Relaxed structures: CH7P7O4

Biaxial strain was applied to CH7P7O4 in the (100) plane. Positive strain is tensile. The atoms and the rest of the lattice relaxed, so that the only stress is the imposed one.

CH7P7O4 (Pc), relaxed in r2SCAN+D3(BJ)-ATM (our DFT code):
{"group": "Pc", "cell": {"a": 3.757, "b": 8.74, "c": 16.95, "beta": 98.07}, "sites": [["C", "2a", 0.932, 0.482, 0.8064], ["H", "2a", 0.1487, 0.1505, 0.4617], ["H", "2a", 0.2305, 0.2308, 0.816], ["H", "2a", 0.3088, 0.3712, 0.925], ["H", "2a", 0.7262, 0.3011, 0.4773], ["H", "2a", 0.7556, 0.2418, 0.2993], ["H", "2a", 0.8101, 0.4202, 0.1707], ["H", "2a", 0.8486, 0.3357, 0.6804], ["O", "2a", 0.1185, 0.17, 0.6223], ["O", "2a", 0.613, 0.0677, 0.7351], ["O", "2a", 0.6464, 0.0565, 0.9989], ["O", "2a", 0.706, 0.3534, 0.0276], ["P", "2a", 0.0314, 0.3339, 0.3399], ["P", "2a", 0.036, 0.3176, 0.8656], ["P", "2a", 0.0968, 0.3099, 0.4697], ["P", "2a", 0.2359, 0.187, 0.1396], ["P", "2a", 0.3228, 0.0477, 0.6676], ["P", "2a", 0.6679, 0.4587, 0.7112], ["P", "2a", 0.7199, 0.1899, 0.052]]}

CH7P7O4 (Pc), -1% biaxial strain in the (100) plane, relaxed in HSE06+D3 (VASP):
{"group": "Pc", "cell": {"a": 3.764, "b": 8.648, "c": 17.098, "beta": 96.71}, "sites": [["C", "2a", 0.9326, 0.4857, 0.808], ["H", "2a", 0.1417, 0.1454, 0.4609], ["H", "2a", 0.2374, 0.2358, 0.8138], ["H", "2a", 0.3027, 0.3704, 0.9228], ["H", "2a", 0.7329, 0.3023, 0.4807], ["H", "2a", 0.7625, 0.2339, 0.3024], ["H", "2a", 0.8142, 0.4117, 0.1756], ["H", "2a", 0.8619, 0.3426, 0.6827], ["O", "2a", 0.1316, 0.1732, 0.6225], ["O", "2a", 0.6014, 0.0586, 0.7315], ["O", "2a", 0.6487, 0.0541, 0.9986], ["O", "2a", 0.7012, 0.3533, 0.025], ["P", "2a", 0.0231, 0.3311, 0.3426], ["P", "2a", 0.0354, 0.3172, 0.8645], ["P", "2a", 0.0996, 0.3064, 0.4701], ["P", "2a", 0.2233, 0.189, 0.1348], ["P", "2a", 0.3185, 0.0456, 0.6652], ["P", "2a", 0.6738, 0.4634, 0.7146], ["P", "2a", 0.7128, 0.1896, 0.05]]}

CH7P7O4 (Pc), -1% biaxial strain in the (100) plane, relaxed in rVV10 (our DFT code):
{"group": "Pc", "cell": {"a": 3.836, "b": 8.563, "c": 16.883, "beta": 97.47}, "sites": [["C", "2a", 0.9277, 0.4792, 0.8064], ["H", "2a", 0.147, 0.1428, 0.4626], ["H", "2a", 0.2389, 0.225, 0.814], ["H", "2a", 0.3094, 0.3674, 0.9234], ["H", "2a", 0.734, 0.2966, 0.4806], ["H", "2a", 0.7455, 0.238, 0.3021], ["H", "2a", 0.8104, 0.4223, 0.17], ["H", "2a", 0.8411, 0.3285, 0.6798], ["O", "2a", 0.1266, 0.1713, 0.6248], ["O", "2a", 0.6057, 0.0577, 0.7384], ["O", "2a", 0.652, 0.0565, 0.996], ["O", "2a", 0.7133, 0.3647, 0.0224], ["P", "2a", 0.0268, 0.3312, 0.3401], ["P", "2a", 0.0388, 0.3089, 0.8653], ["P", "2a", 0.0998, 0.3068, 0.4727], ["P", "2a", 0.2281, 0.1994, 0.1385], ["P", "2a", 0.3197, 0.0412, 0.6697], ["P", "2a", 0.6615, 0.455, 0.7111], ["P", "2a", 0.7288, 0.1962, 0.0486]]}

CH7P7O4 (Pc), -1% biaxial strain in the (100) plane, relaxed in r2SCAN+D3(BJ) (our DFT code):
{"group": "Pc", "cell": {"a": 3.757, "b": 8.609, "c": 16.754, "beta": 97.06}, "sites": [["C", "2a", 0.9253, 0.4773, 0.8064], ["H", "2a", 0.1481, 0.1474, 0.4607], ["H", "2a", 0.2371, 0.2264, 0.8139], ["H", "2a", 0.3061, 0.3668, 0.924], ["H", "2a", 0.7298, 0.2995, 0.4812], ["H", "2a", 0.7441, 0.2424, 0.2999], ["H", "2a", 0.8119, 0.4268, 0.1693], ["H", "2a", 0.844, 0.3265, 0.6806], ["O", "2a", 0.1343, 0.1658, 0.6234], ["O", "2a", 0.6191, 0.0559, 0.7356], ["O", "2a", 0.6512, 0.0589, 0], ["O", "2a", 0.7086, 0.3617, 0.0249], ["P", "2a", 0.0195, 0.3359, 0.3398], ["P", "2a", 0.0361, 0.31, 0.8653], ["P", "2a", 0.0977, 0.3089, 0.4705], ["P", "2a", 0.231, 0.1978, 0.1398], ["P", "2a", 0.3285, 0.0393, 0.6684], ["P", "2a", 0.6629, 0.4525, 0.7111], ["P", "2a", 0.7197, 0.1971, 0.0518]]}

CH7P7O4 (Pc), -1% biaxial strain in the (100) plane, relaxed in r2SCAN+D3(BJ)-ATM (our DFT code):
{"group": "Pc", "cell": {"a": 3.765, "b": 8.66, "c": 16.811, "beta": 97.38}, "sites": [["C", "2a", 0.928, 0.4792, 0.8064], ["H", "2a", 0.1487, 0.1492, 0.4615], ["H", "2a", 0.2347, 0.2283, 0.8143], ["H", "2a", 0.3073, 0.3685, 0.9242], ["H", "2a", 0.7297, 0.3006, 0.4801], ["H", "2a", 0.7486, 0.2421, 0.3], ["H", "2a", 0.81, 0.4232, 0.17], ["H", "2a", 0.8457, 0.331, 0.6801], ["O", "2a", 0.127, 0.1678, 0.6231], ["O", "2a", 0.6147, 0.061, 0.7354], ["O", "2a", 0.6505, 0.0574, 0.9993], ["O", "2a", 0.7084, 0.358, 0.0258], ["P", "2a", 0.0243, 0.3351, 0.3399], ["P", "2a", 0.0366, 0.3129, 0.8653], ["P", "2a", 0.0977, 0.3099, 0.4704], ["P", "2a", 0.2323, 0.1931, 0.1396], ["P", "2a", 0.325, 0.0429, 0.6681], ["P", "2a", 0.665, 0.4554, 0.7111], ["P", "2a", 0.7211, 0.1937, 0.0517]]}

CH7P7O4 (Pc), +1% biaxial strain in the (100) plane, relaxed in HSE06+D3 (VASP):
{"group": "Pc", "cell": {"a": 3.751, "b": 8.823, "c": 17.44, "beta": 98.38}, "sites": [["C", "2a", 0.9422, 0.4929, 0.8082], ["H", "2a", 0.1473, 0.1495, 0.4623], ["H", "2a", 0.2221, 0.2408, 0.8173], ["H", "2a", 0.302, 0.3758, 0.9245], ["H", "2a", 0.728, 0.3028, 0.4746], ["H", "2a", 0.7814, 0.2317, 0.3019], ["H", "2a", 0.8231, 0.4028, 0.1778], ["H", "2a", 0.8693, 0.3551, 0.6836], ["O", "2a", 0.1123, 0.18, 0.6211], ["O", "2a", 0.5978, 0.0739, 0.7304], ["O", "2a", 0.6358, 0.0484, 0.9974], ["O", "2a", 0.6911, 0.3399, 0.0277], ["P", "2a", 0.0301, 0.3283, 0.865], ["P", "2a", 0.0422, 0.3276, 0.3431], ["P", "2a", 0.1, 0.3076, 0.4689], ["P", "2a", 0.2281, 0.1738, 0.1339], ["P", "2a", 0.3126, 0.0575, 0.6639], ["P", "2a", 0.6833, 0.4736, 0.7146], ["P", "2a", 0.7063, 0.1782, 0.0501]]}

CH7P7O4 (Pc), +1% biaxial strain in the (100) plane, relaxed in rVV10 (our DFT code):
{"group": "Pc", "cell": {"a": 3.803, "b": 8.736, "c": 17.225, "beta": 98.77}, "sites": [["C", "2a", 0.9374, 0.4838, 0.8069], ["H", "2a", 0.1426, 0.146, 0.4624], ["H", "2a", 0.2301, 0.2286, 0.818], ["H", "2a", 0.3125, 0.3718, 0.9252], ["H", "2a", 0.7251, 0.2997, 0.475], ["H", "2a", 0.7615, 0.2387, 0.3007], ["H", "2a", 0.8147, 0.4141, 0.1731], ["H", "2a", 0.8551, 0.3405, 0.6803], ["O", "2a", 0.1026, 0.1751, 0.6217], ["O", "2a", 0.5975, 0.0747, 0.7367], ["O", "2a", 0.6437, 0.0574, 0.9944], ["O", "2a", 0.7089, 0.3566, 0.027], ["P", "2a", 0.0365, 0.3177, 0.8663], ["P", "2a", 0.0432, 0.3302, 0.3407], ["P", "2a", 0.0978, 0.3073, 0.4711], ["P", "2a", 0.2375, 0.1861, 0.1382], ["P", "2a", 0.3124, 0.0522, 0.6676], ["P", "2a", 0.6713, 0.4621, 0.7117], ["P", "2a", 0.7248, 0.1896, 0.0494]]}

CH7P7O4 (Pc), +1% biaxial strain in the (100) plane, relaxed in r2SCAN+D3(BJ) (our DFT code):
{"group": "Pc", "cell": {"a": 3.741, "b": 8.783, "c": 17.091, "beta": 98.86}, "sites": [["C", "2a", 0.9369, 0.4842, 0.8067], ["H", "2a", 0.1523, 0.1508, 0.4619], ["H", "2a", 0.2248, 0.231, 0.8181], ["H", "2a", 0.3117, 0.3729, 0.926], ["H", "2a", 0.7248, 0.3005, 0.4743], ["H", "2a", 0.7662, 0.2406, 0.2986], ["H", "2a", 0.8107, 0.4159, 0.1722], ["H", "2a", 0.8519, 0.3408, 0.6805], ["O", "2a", 0.1052, 0.1725, 0.6209], ["O", "2a", 0.6079, 0.076, 0.7347], ["O", "2a", 0.6392, 0.057, 0.9975], ["O", "2a", 0.7029, 0.3508, 0.0297], ["P", "2a", 0.035, 0.321, 0.8663], ["P", "2a", 0.0417, 0.3327, 0.3402], ["P", "2a", 0.0988, 0.3094, 0.4691], ["P", "2a", 0.2392, 0.1813, 0.1393], ["P", "2a", 0.3182, 0.0531, 0.6668], ["P", "2a", 0.6708, 0.4622, 0.7115], ["P", "2a", 0.7171, 0.1872, 0.0521]]}

CH7P7O4 (Pc), +1% biaxial strain in the (100) plane, relaxed in r2SCAN+D3(BJ)-ATM (our DFT code):
{"group": "Pc", "cell": {"a": 3.749, "b": 8.835, "c": 17.151, "beta": 99.08}, "sites": [["C", "2a", 0.9383, 0.486, 0.8067], ["H", "2a", 0.1518, 0.1521, 0.4623], ["H", "2a", 0.2221, 0.2334, 0.8183], ["H", "2a", 0.3107, 0.3742, 0.926], ["H", "2a", 0.7242, 0.3012, 0.4735], ["H", "2a", 0.7687, 0.2403, 0.2987], ["H", "2a", 0.8123, 0.4141, 0.1725], ["H", "2a", 0.8529, 0.3437, 0.6807], ["O", "2a", 0.1018, 0.174, 0.6208], ["O", "2a", 0.6063, 0.0793, 0.7344], ["O", "2a", 0.6395, 0.0548, 0.9976], ["O", "2a", 0.7022, 0.3468, 0.0301], ["P", "2a", 0.0341, 0.3237, 0.8662], ["P", "2a", 0.044, 0.332, 0.3403], ["P", "2a", 0.0982, 0.31, 0.4689], ["P", "2a", 0.2404, 0.1776, 0.1392], ["P", "2a", 0.3167, 0.0557, 0.6666], ["P", "2a", 0.6728, 0.4646, 0.7115], ["P", "2a", 0.7179, 0.1839, 0.0522]]}

CH7P7O4 (Pc), +2% biaxial strain in the (100) plane, relaxed in HSE06+D3 (VASP):
{"group": "Pc", "cell": {"a": 3.748, "b": 8.91, "c": 17.613, "beta": 99.28}, "sites": [["C", "2a", 0.9451, 0.4965, 0.8083], ["H", "2a", 0.1585, 0.1521, 0.4633], ["H", "2a", 0.2118, 0.2436, 0.8185], ["H", "2a", 0.2991, 0.3775, 0.9252], ["H", "2a", 0.7264, 0.2992, 0.4715], ["H", "2a", 0.7926, 0.2302, 0.3018], ["H", "2a", 0.8282, 0.3984, 0.1789], ["H", "2a", 0.8716, 0.3614, 0.684], ["O", "2a", 0.105, 0.1841, 0.6205], ["O", "2a", 0.598, 0.0813, 0.7299], ["O", "2a", 0.6286, 0.043, 0.9975], ["O", "2a", 0.6844, 0.3313, 0.0284], ["P", "2a", 0.025, 0.3333, 0.8649], ["P", "2a", 0.0508, 0.3263, 0.3437], ["P", "2a", 0.1002, 0.3083, 0.4685], ["P", "2a", 0.23, 0.1658, 0.1335], ["P", "2a", 0.3108, 0.0638, 0.6634], ["P", "2a", 0.6869, 0.4789, 0.7145], ["P", "2a", 0.7022, 0.171, 0.0501]]}

CH7P7O4 (Pc), +2% biaxial strain in the (100) plane, relaxed in rVV10 (our DFT code):
{"group": "Pc", "cell": {"a": 3.806, "b": 8.822, "c": 17.397, "beta": 99.93}, "sites": [["C", "2a", 0.941, 0.488, 0.807], ["H", "2a", 0.1518, 0.1489, 0.4639], ["H", "2a", 0.2228, 0.2325, 0.8191], ["H", "2a", 0.3129, 0.3742, 0.9259], ["H", "2a", 0.7255, 0.2982, 0.4718], ["H", "2a", 0.7733, 0.2367, 0.3006], ["H", "2a", 0.8141, 0.4073, 0.1744], ["H", "2a", 0.8562, 0.349, 0.6799], ["O", "2a", 0.0847, 0.1801, 0.6205], ["O", "2a", 0.5904, 0.0873, 0.7363], ["O", "2a", 0.6388, 0.0536, 0.9937], ["O", "2a", 0.7074, 0.3487, 0.0289], ["P", "2a", 0.0341, 0.3229, 0.8661], ["P", "2a", 0.0528, 0.3286, 0.3415], ["P", "2a", 0.0999, 0.3085, 0.471], ["P", "2a", 0.2423, 0.1758, 0.1383], ["P", "2a", 0.3056, 0.0611, 0.6668], ["P", "2a", 0.6735, 0.4686, 0.7114], ["P", "2a", 0.7279, 0.1825, 0.0494]]}

CH7P7O4 (Pc), +2% biaxial strain in the (100) plane, relaxed in r2SCAN+D3(BJ) (our DFT code):
{"group": "Pc", "cell": {"a": 3.737, "b": 8.87, "c": 17.262, "beta": 99.81}, "sites": [["C", "2a", 0.9424, 0.4876, 0.8071], ["H", "2a", 0.1569, 0.1521, 0.4625], ["H", "2a", 0.2198, 0.2342, 0.8198], ["H", "2a", 0.316, 0.3758, 0.9267], ["H", "2a", 0.7252, 0.3003, 0.4714], ["H", "2a", 0.7764, 0.2396, 0.2985], ["H", "2a", 0.8115, 0.4105, 0.1738], ["H", "2a", 0.8552, 0.348, 0.6807], ["O", "2a", 0.0867, 0.1759, 0.6193], ["O", "2a", 0.5991, 0.0871, 0.7339], ["O", "2a", 0.6325, 0.0561, 0.9962], ["O", "2a", 0.7, 0.3452, 0.032], ["P", "2a", 0.0359, 0.3263, 0.8667], ["P", "2a", 0.0519, 0.3311, 0.3408], ["P", "2a", 0.1016, 0.3094, 0.4687], ["P", "2a", 0.243, 0.1726, 0.1389], ["P", "2a", 0.3105, 0.0605, 0.6656], ["P", "2a", 0.6746, 0.4674, 0.7118], ["P", "2a", 0.716, 0.1821, 0.0521]]}

CH7P7O4 (Pc), +2% biaxial strain in the (100) plane, relaxed in r2SCAN+D3(BJ)-ATM (our DFT code):
{"group": "Pc", "cell": {"a": 3.746, "b": 8.922, "c": 17.323, "beta": 100.17}, "sites": [["C", "2a", 0.9429, 0.4901, 0.8069], ["H", "2a", 0.1665, 0.1537, 0.4633], ["H", "2a", 0.2146, 0.2369, 0.8199], ["H", "2a", 0.3143, 0.3774, 0.9268], ["H", "2a", 0.7261, 0.2965, 0.4698], ["H", "2a", 0.782, 0.2383, 0.2983], ["H", "2a", 0.8093, 0.4074, 0.174], ["H", "2a", 0.8545, 0.3522, 0.6804], ["O", "2a", 0.0854, 0.1794, 0.6193], ["O", "2a", 0.6008, 0.0915, 0.7335], ["O", "2a", 0.6299, 0.0512, 0.9969], ["O", "2a", 0.6964, 0.3389, 0.0325], ["P", "2a", 0.0333, 0.3295, 0.8665], ["P", "2a", 0.0554, 0.33, 0.3409], ["P", "2a", 0.1018, 0.3096, 0.4685], ["P", "2a", 0.2426, 0.1672, 0.1392], ["P", "2a", 0.3102, 0.0647, 0.6656], ["P", "2a", 0.6748, 0.4706, 0.7116], ["P", "2a", 0.7142, 0.1768, 0.0526]]}

CH7P7O4 (Pc), +2% biaxial strain in the (100) plane, other dimensions held, relaxed in HSE06+D3 (VASP):
{"group": "Pc", "cell": {"a": 3.758, "b": 8.91, "c": 17.614, "beta": 97.67}, "sites": [["C", "2a", 0.9463, 0.493, 0.8091], ["H", "2a", 0.1453, 0.152, 0.4613], ["H", "2a", 0.2256, 0.243, 0.8175], ["H", "2a", 0.3026, 0.3764, 0.9238], ["H", "2a", 0.7274, 0.3038, 0.4742], ["H", "2a", 0.7832, 0.2349, 0.303], ["H", "2a", 0.8226, 0.4021, 0.1802], ["H", "2a", 0.8782, 0.3578, 0.6852], ["O", "2a", 0.1068, 0.1806, 0.6196], ["O", "2a", 0.5843, 0.0771, 0.7282], ["O", "2a", 0.6404, 0.0464, 0.9978], ["O", "2a", 0.6916, 0.3351, 0.0279], ["P", "2a", 0.0332, 0.3297, 0.8651], ["P", "2a", 0.0436, 0.3291, 0.3435], ["P", "2a", 0.0984, 0.3086, 0.468], ["P", "2a", 0.224, 0.1699, 0.1329], ["P", "2a", 0.3049, 0.0598, 0.6623], ["P", "2a", 0.6896, 0.4736, 0.7169], ["P", "2a", 0.7071, 0.175, 0.0499]]}

CH7P7O4 (Pc), +2% biaxial strain in the (100) plane, other dimensions held, relaxed in rVV10 (our DFT code):
{"group": "Pc", "cell": {"a": 3.826, "b": 8.822, "c": 17.395, "beta": 98.4}, "sites": [["C", "2a", 0.9432, 0.4882, 0.8075], ["H", "2a", 0.1467, 0.1496, 0.4639], ["H", "2a", 0.2288, 0.2341, 0.8168], ["H", "2a", 0.3132, 0.3731, 0.9238], ["H", "2a", 0.7283, 0.3009, 0.4745], ["H", "2a", 0.7726, 0.2369, 0.3029], ["H", "2a", 0.8123, 0.4039, 0.1765], ["H", "2a", 0.8635, 0.352, 0.6801], ["O", "2a", 0.0862, 0.1811, 0.6204], ["O", "2a", 0.5763, 0.0854, 0.7346], ["O", "2a", 0.649, 0.0514, 0.9941], ["O", "2a", 0.7089, 0.3474, 0.0275], ["P", "2a", 0.0383, 0.3222, 0.8654], ["P", "2a", 0.0504, 0.3286, 0.342], ["P", "2a", 0.0991, 0.3093, 0.4712], ["P", "2a", 0.2322, 0.176, 0.1373], ["P", "2a", 0.2978, 0.0606, 0.6659], ["P", "2a", 0.6782, 0.4693, 0.7134], ["P", "2a", 0.7302, 0.1817, 0.0487]]}

CH7P7O4 (Pc), +2% biaxial strain in the (100) plane, other dimensions held, relaxed in r2SCAN+D3(BJ) (our DFT code):
{"group": "Pc", "cell": {"a": 3.749, "b": 8.87, "c": 17.261, "beta": 98.1}, "sites": [["C", "2a", 0.9417, 0.488, 0.8074], ["H", "2a", 0.1561, 0.1535, 0.4626], ["H", "2a", 0.2238, 0.2362, 0.8172], ["H", "2a", 0.31, 0.3744, 0.9246], ["H", "2a", 0.7245, 0.2999, 0.4741], ["H", "2a", 0.7751, 0.2391, 0.3005], ["H", "2a", 0.8134, 0.408, 0.1754], ["H", "2a", 0.8627, 0.3502, 0.681], ["O", "2a", 0.0962, 0.1773, 0.6197], ["O", "2a", 0.5912, 0.0835, 0.7323], ["O", "2a", 0.6441, 0.0516, 0.9976], ["O", "2a", 0.7006, 0.3425, 0.0299], ["P", "2a", 0.035, 0.3253, 0.8657], ["P", "2a", 0.0465, 0.3313, 0.3413], ["P", "2a", 0.0976, 0.3105, 0.4688], ["P", "2a", 0.2335, 0.1732, 0.138], ["P", "2a", 0.3075, 0.0595, 0.665], ["P", "2a", 0.6789, 0.4682, 0.7134], ["P", "2a", 0.7166, 0.1803, 0.0517]]}

CH7P7O4 (Pc), +2% biaxial strain in the (100) plane, other dimensions held, relaxed in r2SCAN+D3(BJ)-ATM (our DFT code):
{"group": "Pc", "cell": {"a": 3.757, "b": 8.922, "c": 17.32, "beta": 98.44}, "sites": [["C", "2a", 0.9423, 0.4902, 0.8071], ["H", "2a", 0.1567, 0.155, 0.4632], ["H", "2a", 0.2206, 0.2391, 0.8172], ["H", "2a", 0.309, 0.3762, 0.9244], ["H", "2a", 0.7254, 0.3012, 0.4733], ["H", "2a", 0.7773, 0.2383, 0.3006], ["H", "2a", 0.8129, 0.4061, 0.1753], ["H", "2a", 0.8601, 0.3533, 0.681], ["O", "2a", 0.0965, 0.1803, 0.62], ["O", "2a", 0.5938, 0.0869, 0.7322], ["O", "2a", 0.6429, 0.0467, 0.9984], ["O", "2a", 0.6989, 0.3362, 0.0301], ["P", "2a", 0.0338, 0.3283, 0.8652], ["P", "2a", 0.0486, 0.3304, 0.3413], ["P", "2a", 0.0984, 0.3113, 0.4686], ["P", "2a", 0.2344, 0.1684, 0.1381], ["P", "2a", 0.3086, 0.063, 0.6652], ["P", "2a", 0.6787, 0.4711, 0.7132], ["P", "2a", 0.7163, 0.1751, 0.052]]}
